Relaxed structures: MgPb3Sn2Te6

One point defect at a time was put into MgPb3Sn2Te6: Te vacancy (next to 2 Mg, 3 Pb and 1 Sn); Pb vacancy (site 2 of 2). The perfect cell has 36 atoms. Its lattice was held, and the atoms relaxed.

A neutral Te vacancy (next to 2 Mg, 3 Pb and 1 Sn) in MgPb3Sn2Te6 (P-1), 36-atom cell, relaxed in r2SCAN:
35
Lattice="-2.1475 -4.5169 8.8053 -7.7047 -2.2576 -8.8 9.8502 -6.7716 -0.0035" pbc="T T T"
Sn -1.403 -6.786 -7.322
Te 1.578 -6.779 -6.416
Pb -5.113 -4.541 -5.914
Te -1.761 -4.529 -5.138
Mg 1.083 -9.104 -4.47
Mg 0.996 -4.713 -4.098
Te 3.976 -9.038 -3.658
Te -5.835 -6.774 -3.658
Pb -2.61 -6.795 -3.006
Pb -2.486 -2.254 -2.991
Te 0.578 -6.88 -2.258
Te 0.542 -11.235 -2.193
Sn 3.639 -6.771 -1.579
Sn -6.179 -4.515 -1.567
Te -3.139 -9.032 -0.688
Te 6.733 -6.781 -0.706
Te -3.127 -4.521 -0.714
Pb -0.037 -13.492 -0.024
Pb 0.056 -4.952 0.226
Pb 0.017 -8.679 0.307
Te 3.143 -9.002 0.717
Te -6.638 -6.783 0.736
Te 3.133 -4.519 0.694
Sn -3.681 -6.765 1.332
Sn 6.28 -9.005 1.476
Te -0.559 -2.353 2.422
Pb 2.09 -6.753 2.583
Pb 2.628 -11.262 2.892
Te 5.945 -6.78 3.67
Te -4.005 -4.498 3.653
Mg -1.152 -4.218 4.667
Te 1.774 -9.021 5.103
Pb 5.166 -8.989 5.786
Te -1.495 -6.677 6.199
Sn 1.484 -6.776 7.209

A neutral Te vacancy (next to 2 Mg, 3 Pb and 1 Sn) in MgPb3Sn2Te6 (P-1), 36-atom cell, relaxed in PBEsol:
35
Lattice="-2.1158 -4.4618 8.6892 -7.612 -2.2296 -8.6888 9.7255 -6.6881 0.0022" pbc="T T T"
Sn -1.427 -6.707 -7.241
Te 1.553 -6.686 -6.331
Pb -5.03 -4.465 -5.815
Te -1.753 -4.448 -5.098
Mg 1.013 -8.989 -4.373
Mg 1.005 -4.656 -4.088
Te -5.767 -6.705 -3.658
Te 3.948 -8.92 -3.634
Pb -2.575 -6.705 -2.958
Pb -2.515 -2.226 -2.948
Te 0.546 -11.051 -2.162
Te 0.563 -6.806 -2.237
Sn 3.596 -6.686 -1.513
Sn -6.132 -4.459 -1.525
Te -3.078 -8.925 -0.699
Te 6.646 -6.688 -0.709
Te -3.065 -4.453 -0.713
Pb 0.007 -0.006 -0.001
Pb 0.006 -4.842 0.217
Pb -0.026 -8.607 0.324
Te 3.122 -8.902 0.668
Te -6.531 -6.692 0.687
Te 3.109 -4.455 0.658
Sn -3.532 -6.679 1.352
Sn 6.181 -8.903 1.45
Te -0.542 -2.297 2.346
Pb 2.109 -6.673 2.618
Pb 2.585 -11.139 2.869
Te 5.776 -6.693 3.59
Te -3.925 -4.454 3.581
Mg -1.124 -4.198 4.616
Te 1.804 -8.892 5.009
Pb 5.068 -8.894 5.725
Te -1.488 -6.631 6.209
Sn 1.468 -6.686 7.153

A neutral Pb vacancy (site 2 of 2) in MgPb3Sn2Te6 (P-1), 36-atom cell, relaxed in r2SCAN:
35
Lattice="-2.1475 -4.5169 8.8053 -7.7047 -2.2576 -8.8 9.8502 -6.7716 -0.0035" pbc="T T T"
Sn -1.429 -6.785 -7.329
Te 1.531 -6.77 -6.448
Pb -5.064 -4.475 -5.841
Te -1.846 -4.64 -5.178
Mg 1.107 -9.039 -4.407
Mg 1.041 -4.522 -4.422
Te 3.918 -9.011 -3.638
Te -5.853 -6.754 -3.612
Pb -2.53 -6.731 -2.974
Te 0.568 -11.3 -2.354
Te 0.592 -6.754 -2.301
Sn 3.653 -6.798 -1.495
Sn -6.225 -4.474 -1.514
Te 6.699 -6.719 -0.703
Te -3.17 -4.518 -0.662
Te -3.14 -9.085 -0.647
Pb -0.037 -0.035 -0.064
Pb -0.031 -9.03 0.019
Pb -0.027 -4.486 -0.048
Te -6.686 -6.77 0.724
Te 3.186 -4.494 0.75
Te 3.192 -9.027 0.759
Sn -3.619 -6.694 1.398
Sn 6.255 -9.09 1.564
Te -0.575 -6.766 2.384
Te -0.568 -2.257 2.365
Pb 2.647 -11.345 2.942
Pb 2.554 -6.763 2.921
Te 5.901 -6.733 3.645
Te -3.997 -4.471 3.626
Mg -1.074 -4.502 4.394
Te 1.806 -9.044 5.151
Pb 5.106 -9.063 5.906
Te -1.58 -6.785 6.432
Sn 1.32 -6.808 7.228

A neutral Pb vacancy (site 2 of 2) in MgPb3Sn2Te6 (P-1), 36-atom cell, relaxed in PBEsol:
35
Lattice="-2.1158 -4.4618 8.6892 -7.612 -2.2296 -8.6888 9.7255 -6.6881 0.0022" pbc="T T T"
Sn -1.421 -6.706 -7.246
Te 1.527 -6.686 -6.368
Pb -4.993 -4.412 -5.744
Te -1.834 -4.536 -5.115
Mg 1.025 -4.461 -4.354
Mg 1.086 -8.917 -4.333
Te 3.885 -8.903 -3.598
Te -5.763 -6.668 -3.582
Pb -2.521 -6.642 -2.918
Te 0.556 -11.156 -2.319
Te 0.588 -6.669 -2.282
Sn -6.139 -4.421 -1.467
Sn 3.611 -6.702 -1.449
Te -3.13 -8.95 -0.685
Te 6.611 -6.69 -0.698
Te -3.137 -4.454 -0.663
Pb -0.03 -8.919 0.01
Pb -0.024 -4.43 -0.031
Pb -0.035 -0.026 -0.049
Te 3.145 -8.913 0.734
Te -6.596 -6.695 0.682
Te 3.136 -4.433 0.71
Sn -3.562 -6.639 1.395
Sn 6.175 -8.974 1.539
Te -0.566 -6.681 2.338
Te -0.562 -2.232 2.332
Pb 2.606 -11.207 2.927
Pb 2.555 -6.675 2.906
Te 5.799 -6.667 3.614
Te -3.956 -4.449 3.585
Mg -1.064 -4.457 4.348
Te 1.81 -8.933 5.067
Pb 5.035 -8.966 5.816
Te -1.569 -6.699 6.336
Sn 1.329 -6.713 7.16
